Relaxed structures: SiC

In SiC, one Si atom in 16 was replaced by In or Sb. All runs used one cell of 32 atoms, in which the atoms and the lattice relaxed.

In substituting for Si in SiC (F-43m), 1 in 16, relaxed in PBEsol (ABINIT):
{"group": "I-43m", "cell": {"a": 8.796}, "sites": [["C", "8c", 0.1401, 0.1401, 0.8599], ["C", "24g", 0.1228, 0.1228, 0.3746], ["In", "2a", 0, 0, 0], ["Si", "6b", 0, 0, 0.5], ["Si", "24g", 0.0014, 0.2525, 0.7475]]}

Sb substituting for Si in SiC (F-43m), 1 in 16, relaxed in PBEsol (ABINIT):
{"group": "I-43m", "cell": {"a": 8.785}, "sites": [["C", "8c", 0.1365, 0.1365, 0.8635], ["C", "24g", 0.1234, 0.1234, 0.3744], ["Sb", "2a", 0, 0, 0], ["Si", "6b", 0, 0, 0.5], ["Si", "24g", 0.0003, 0.2539, 0.2539]]}
